Computed properties of Ba2ScAgO4 (P4/mmm)

The starting structure is a calculated one, made by putting other elements into a structure from the Materials Project or the Crystallography Open Database and relaxing it with the learned potential PET-OMat.

VASP relaxed the cell in HSE06, with PBE PAW potentials (O, Sc_sv, Ag, Ba_sv_GW), a 520 eV cutoff, Gaussian smearing of 0.02 eV, 25% exact exchange screened at 0.2 1/Å, and energies, forces and stresses corrected to twice the k-points along each axis by r2SCAN's change. That geometry also served for mBJ (VASP). A copy was also relaxed with r2SCAN (VASP) and the machine-learned potential SevenNet-0.

Computing times, on virtual CPUs of a shared Intel Xeon server
Method | k-points | One run
HSE06 (VASP) | 3×3×2 | 7.9 min on 2 CPUs
r2SCAN (VASP) | 6×6×3 | 2.8 min on 1 CPU
mBJ (VASP) | 6×6×3 | 4.1 min on 1 CPU
LMBJ (VASP) | 6×6×3 | 3.2 min on 1 CPU
HSEsol (VASP) | 3×3×2 | 5.9 min on 2 CPUs
SevenNet-0 | n/a | under 1 s on 1 CPU
One run is the wall time to compute the 8-atom cell from scratch, at fixed geometry with those k-points, plus any analysis of its bands, orbitals and charges, which differs between methods. Semilocal runs correct the energies, forces and stresses of HSE06 (VASP) for a coarse k-mesh, and a single run's time leaves them out.

The HSE06 k-mesh is coarse, which can put its gap about 0.1 eV off.

Tetragonal, P4/mmm (No. 123), with a = 4.122 Å, c = 8.433 Å
O 2e (0, 1/2, 1/2), 2g (0, 0, 0.239)
Sc 1b (0, 0, 1/2)
Ag 1a (0, 0, 0)
Ba 2h (1/2, 1/2, 0.282)

Ba has 8 O at 2.76 to 2.94 Å; Sc has 6 O at 2.06 to 2.20 Å.

At 0 K, PBEsol in the program VASP finds no imaginary vibration at the zone centre.

Property | HSE06 | r2SCAN | SevenNet-0 | mBJ
Band gap (eV) | 3.22 | 2.31 | n/a | 3.29
Formation energy (eV/atom) | −2.601 | −2.754 | −2.512 | n/a
Volume per atom (Å³) | 17.91 | 17.92 | 18.57 | n/a
Bulk modulus (GPa) | 89 | 91 | 76 | n/a
Harmonic-mean electron mass (m_e) | n/a | 1.541 | n/a | n/a
Harmonic-mean hole mass (m_e) | n/a | 0.92 | n/a | 1.16
Shear modulus (GPa) | 36 | 36 | 32 | n/a
Debye temperature from elasticity (K) | 320 | 321 | 303 | n/a
Highest TO phonon at Γ (cm⁻¹) | n/a | n/a | 549 | n/a

In HSE06 the gap is indirect; the valence edge is mainly O p.